Tetragonal MnZnCo2Se4 from first principles

MnZnCo2Se4 was built from MnCo3Se4 (P-43m) by replacing 33.3% of the Co by Zn in an ordered pattern.

Method
Structure relaxed by r2SCAN in our DFT code. Also run on that structure: PBEsol+SOC (VASP).

Computing times, on virtual CPUs of a shared AMD EPYC server
Method | k-points | One run
r2SCAN (our DFT code) | 7×7×7 | 3.3 min on 1 CPU
PBEsol+SOC (VASP) | 7×7×7 | not given
revTPSS (VASP) | 7×7×7 | not given
v2-sregTM (VASP) | 7×7×7 | not given
HSE06 (our DFT code) | 7×7×7 | 66 s on 16 CPUs
PBEsol+DMFT (w2dynamics) | 6×6×6 | not given
One run is the wall time to compute the 8-atom cell from scratch, at fixed geometry with those k-points, plus any analysis of its bands, orbitals and charges, which differs between methods. DMFT's k-points and times are for primitive cells, which can have fewer atoms, and one run covers its bands and all the iterations of its loop.

r2SCAN tends to overstate a metal's moments. The formation energy's elemental references include antiferromagnetic fcc Mn. Bulk MnZnCo2Se4 was computed with parallel spins. At its relaxed geometry under PBEsol, the lower of two antiparallel starts ends within 15 meV per magnetic atom, so the true order is left open. That test may not hold for r2SCAN, which finds much larger moments.

Properties
Formation energy (eV/atom): r2SCAN gives −0.431
Spin moment per atom (μB): r2SCAN gives 1.37, PBEsol+SOC gives 0.87
Volume per atom (Å³): r2SCAN gives 22.94

It has no band gap in r2SCAN, and the states at the Fermi level are mainly Co d and Se p. The hybrid HSE06 in our DFT code disagrees on the formation energy, giving −0.720 eV/atom. The machine-learned potential MACE-MPA-0 disagrees on the volume per atom, giving 20.76 Å³. Local-orbital PBEsol in the program CP2K has no result, as it didn't converge within the allowed steps. Dynamical mean-field theory (PBEsol+DMFT in w2dynamics; U = 7.3 eV and J = 0.88 eV on Co d; U = 6 eV and J = 0.76 eV on Mn d; a static U of 3 eV on Se p) describes the paramagnet at 600 K. Such results depend on U and J, and a gap is typically 0.6 eV off. The paramagnet is an insulator, whose gap is set by a wide band with few states. It has a gap of about 2.1 eV and unscreened d moments of up to 4.7 μB.

Stability
At 0 K, r2SCAN finds no imaginary vibration at the zone centre. Its r2SCAN energy of mixing from MnCo3Se4 and MnZn3Se4 in the P-43m structure is +90 meV/atom.

Structure
The crystal is tetragonal (P-42m). Its primitive cell in fractional coordinates:
a, b, c = 5.716, 5.667, 5.667 Å; α, β, γ = 90°, 90°, 90°
Mn 0.5 0.5 0.5
Zn 0 0.5 0.5
Co 0.5 0 0.5
Co 0.5 0.5 0
Se 0.2448 0.2396 0.2396
Se 0.2448 0.7604 0.7604
Se 0.7552 0.7604 0.2396
Se 0.7552 0.2396 0.7604